Relaxed structures: SnGe

One point defect at a time was put into SnGe: Sn vacancy; Ge vacancy; Li interstitial. The perfect cell has 32 atoms. Its lattice was held, and the atoms relaxed.

A neutral Ge vacancy in SnGe (F-43m), 32-atom cell, relaxed in PBE (VASP):
{"group": "I-43m", "cell": {"a": 12.429}, "sites": [["Ge", "6b", 0, 0, 0.5], ["Ge", "24g", 0.0023, 0.2454, 0.7546], ["Sn", "8c", 0.1069, 0.1069, 0.8931], ["Sn", "24g", 0.1265, 0.1265, 0.3732]]}

A neutral Li interstitial in SnGe (F-43m), 32-atom cell, relaxed in PBE (VASP):
{"group": "I-43m", "cell": {"a": 12.429}, "sites": [["Ge", "8c", 0.1267, 0.1267, 0.8733], ["Ge", "24g", 0.124, 0.3747, 0.6253], ["Li", "2a", 0, 0, 0], ["Sn", "8c", 0.2483, 0.2483, 0.2483], ["Sn", "12d", 0, 0.25, 0.5], ["Sn", "12e", 0, 0, 0.2525]]}
